Computed properties of BaRh2Ga (R-3m)

This crystal was built from BaRh2Zn (R-3m) by replacing Zn by Ga.

We optimised the atoms and lattice with plane-wave r2SCAN in our DFT code, keeping the symmetry. For comparison we relaxed it with the hybrid HSE06 (our DFT code).

Computing times, on virtual CPUs of a shared AMD EPYC server
Method | k-points | One run
r2SCAN (our DFT code) | 10×10×10 | 51 s on 1 CPU
MS-PBEl (VASP) | 10×10×10 | not given
r2SCAN+D3(BJ) (our DFT code) | 10×10×10 | 72 s on 2 CPUs
HSE06 (our DFT code) | 8×8×8 | 33 s on 6 CPUs
PBEsol+DMFT (w2dynamics) | 10×10×10 | not given
One run is the wall time to compute the 4-atom cell from scratch, at fixed geometry with those k-points, plus any analysis of its bands, orbitals and charges, which differs between methods. DMFT's k-points and times are for primitive cells, which can have fewer atoms, and one run covers its bands and all the iterations of its loop.

The plasma energy is the unscreened one, from the bands' slopes on the Fermi surface, which was sampled on a fine grid of its own, and not on the k-mesh. It is not the plasmon's energy, which is shifted by transitions between bands. Among metals that have been measured, Drude fits to optical data mostly come within 10% of such values for simple and noble metals. They are up to about 40% lower for transition metals and their compounds, and lower still for strongly correlated ones. The mean over directions is a root mean square, and can be far from the value in any one direction: here the values in the basal plane and along c differ by a factor of up to 2.7. The resistivity is only the part that phonons cause in a perfect, ordered crystal, by the Boltzmann equation with harmonic phonons and no thermal expansion. In tests, half of 74 compounds measured 1.1 to 2 times r2SCAN's value, or 1.2 to 2.1 times PBEsol's, in part from their defects. A quarter measured more, carbides often several times as much, and a few about a third less than was computed. The mean over directions is the inverse of the mean conductivity, and is near a polycrystal's value. HSE06 tends to make a metal's bands too wide and its moments too large, so a GGA is often nearer to measurement.

data_BaRh2Ga
_symmetry_space_group_name_H-M 'R-3m'
_symmetry_Int_Tables_number 166
_cell_length_a 4.439
_cell_length_b 4.439
_cell_length_c 16.733
_cell_angle_alpha 90
_cell_angle_beta 90
_cell_angle_gamma 120
loop_
_atom_site_label
_atom_site_fract_x
_atom_site_fract_y
_atom_site_fract_z
Ga1 0 0 0.5
Rh1 0 0 0.1787
Ba1 0 0 0

At 0 K, r2SCAN finds no imaginary vibration in a supercell of 256 atoms.

Formation energy (eV/atom): r2SCAN gives −0.509, HSE06 gives −0.584
Volume per atom (Å³): r2SCAN gives 23.79, HSE06 gives 23.76
Resistivity from phonons at 300 K (mean over directions), in μΩ cm: r2SCAN gives 48.2
Drude plasma energy (mean over directions), in eV: r2SCAN gives 3.82

It has no band gap in r2SCAN, and the states at the Fermi level are mainly Rh d. It has none in HSE06 either. Dynamical mean-field theory (PBEsol+DMFT in w2dynamics; U = 4.5 eV and J = 0.67 eV on Rh d) describes the paramagnet at 600 K. Such results depend on U and J. The paramagnet is a Fermi liquid. It has a mass enhancement of 1.2 and no large unscreened d moment.